Relaxed structures: WS2

A uniaxial stress strained WS2 along [11-20]. Positive strain is tensile. The atoms and the rest of the lattice relaxed, so that the only stress is the imposed one.

WS2 (P63/mmc), -0.75% uniaxial strain along [11-20], relaxed in r2SCAN+D3(BJ) (our DFT code):
{"group": "Cmcm", "cell": {"a": 3.143, "b": 5.495, "c": 12.424}, "sites": [["S", "8f", 0, 0.334, 0.6241], ["W", "4c", 0, 0.3332, 0.25]]}

WS2 (P63/mmc), -0.75% uniaxial strain along [11-20], relaxed in rVV10 (VASP):
{"group": "Cmcm", "cell": {"a": 3.193, "b": 5.581, "c": 12.483}, "sites": [["S", "8f", 0, 0.3339, 0.6226], ["W", "4c", 0, 0.3333, 0.25]]}

WS2 (P63/mmc), -1.5% uniaxial strain along [11-20], relaxed in r2SCAN+D3(BJ) (our DFT code):
{"group": "Cmcm", "cell": {"a": 3.12, "b": 5.504, "c": 12.437}, "sites": [["S", "8f", 0, 0.3347, 0.624], ["W", "4c", 0, 0.3329, 0.25]]}

WS2 (P63/mmc), -1.5% uniaxial strain along [11-20], relaxed in rVV10 (VASP):
{"group": "Cmcm", "cell": {"a": 3.169, "b": 5.59, "c": 12.499}, "sites": [["S", "8f", 0, 0.3347, 0.6225], ["W", "4c", 0, 0.333, 0.25]]}

WS2 (P63/mmc), -2.25% uniaxial strain along [11-20], relaxed in r2SCAN+D3(BJ) (our DFT code):
{"group": "Cmcm", "cell": {"a": 3.096, "b": 5.513, "c": 12.449}, "sites": [["S", "8f", 0, 0.3354, 0.6239], ["W", "4c", 0, 0.3327, 0.25]]}

WS2 (P63/mmc), -2.25% uniaxial strain along [11-20], relaxed in rVV10 (VASP):
{"group": "Cmcm", "cell": {"a": 3.145, "b": 5.599, "c": 12.515}, "sites": [["S", "8f", 0, 0.3355, 0.6224], ["W", "4c", 0, 0.3327, 0.25]]}

WS2 (P63/mmc), -2.25% uniaxial strain along [11-20], relaxed in LDA (GPAW):
{"group": "Cmcm", "cell": {"a": 3.053, "b": 5.435, "c": 12.172}, "sites": [["S", "8f", 0, 0.3351, 0.621], ["W", "4c", 0, 0.3332, 0.25]]}

WS2 (P63/mmc), -2.25% uniaxial strain along [11-20], other dimensions held, relaxed in r2SCAN+D3(BJ) (our DFT code):
{"group": "Cmcm", "cell": {"a": 3.096, "b": 5.486, "c": 12.411}, "sites": [["S", "8f", 0, 0.3348, 0.6233], ["W", "4c", 0, 0.3331, 0.25]]}

WS2 (P63/mmc), -2.25% uniaxial strain along [11-20], other dimensions held, relaxed in rVV10 (VASP):
{"group": "Cmcm", "cell": {"a": 3.145, "b": 5.572, "c": 12.467}, "sites": [["S", "8f", 0, 0.3352, 0.6217], ["W", "4c", 0, 0.3327, 0.25]]}
